Relaxed structures: Co2PtPd

Biaxial strain was applied to Co2PtPd in the (110) plane. Positive strain is tensile. The atoms and the rest of the lattice relaxed, so that the only stress is the imposed one.

Co2PtPd (P4mm), -1.2% biaxial strain in the (110) plane, spin-polarized, relaxed in PBE:
{"group": "Cmm2", "cell": {"a": 3.743, "b": 3.837, "c": 22.185}, "sites": [["Co", "2a", 0, 0, 0.0001], ["Co", "2a", 0, 0, 0.1665], ["Co", "2a", 0, 0, 0.333], ["Co", "2a", 0, 0, 0.4999], ["Co", "2a", 0, 0, 0.6669], ["Co", "2a", 0, 0, 0.8335], ["Pd", "2b", 0, 0.5, 0.0837], ["Pd", "2b", 0, 0.5, 0.2494], ["Pd", "2b", 0, 0.5, 0.7503], ["Pt", "2b", 0, 0.5, 0.416], ["Pt", "2b", 0, 0.5, 0.5838], ["Pt", "2b", 0, 0.5, 0.9169]]}

Co2PtPd (P4mm), -2.4% biaxial strain in the (110) plane, spin-polarized, relaxed in PBE:
{"group": "Cmm2", "cell": {"a": 3.697, "b": 3.888, "c": 21.916}, "sites": [["Co", "2a", 0, 0, 0.0003], ["Co", "2a", 0, 0, 0.1665], ["Co", "2a", 0, 0, 0.3328], ["Co", "2a", 0, 0, 0.4999], ["Co", "2a", 0, 0, 0.667], ["Co", "2a", 0, 0, 0.8334], ["Pd", "2b", 0, 0.5, 0.0837], ["Pd", "2b", 0, 0.5, 0.2493], ["Pd", "2b", 0, 0.5, 0.7503], ["Pt", "2b", 0, 0.5, 0.4159], ["Pt", "2b", 0, 0.5, 0.5838], ["Pt", "2b", 0, 0.5, 0.9169]]}

Co2PtPd (P4mm), -3.6% biaxial strain in the (110) plane, spin-polarized, relaxed in PBE:
{"group": "Cmm2", "cell": {"a": 3.652, "b": 3.939, "c": 21.647}, "sites": [["Co", "2a", 0, 0, 0.0005], ["Co", "2a", 0, 0, 0.1665], ["Co", "2a", 0, 0, 0.3326], ["Co", "2a", 0, 0, 0.4998], ["Co", "2a", 0, 0, 0.6672], ["Co", "2a", 0, 0, 0.8334], ["Pd", "2b", 0, 0.5, 0.0838], ["Pd", "2b", 0, 0.5, 0.2492], ["Pd", "2b", 0, 0.5, 0.7503], ["Pt", "2b", 0, 0.5, 0.4158], ["Pt", "2b", 0, 0.5, 0.5839], ["Pt", "2b", 0, 0.5, 0.917]]}

Co2PtPd (P4mm), -3.6% biaxial strain in the (110) plane, other dimensions held, spin-polarized, relaxed in PBE:
{"group": "Cmm2", "cell": {"a": 3.652, "b": 3.788, "c": 21.647}, "sites": [["Co", "2a", 0, 0, 0.0006], ["Co", "2a", 0, 0, 0.1665], ["Co", "2a", 0, 0, 0.3324], ["Co", "2a", 0, 0, 0.4998], ["Co", "2a", 0, 0, 0.6673], ["Co", "2a", 0, 0, 0.8333], ["Pd", "2b", 0, 0.5, 0.0838], ["Pd", "2b", 0, 0.5, 0.2491], ["Pd", "2b", 0, 0.5, 0.7504], ["Pt", "2b", 0, 0.5, 0.4158], ["Pt", "2b", 0, 0.5, 0.5839], ["Pt", "2b", 0, 0.5, 0.917]]}
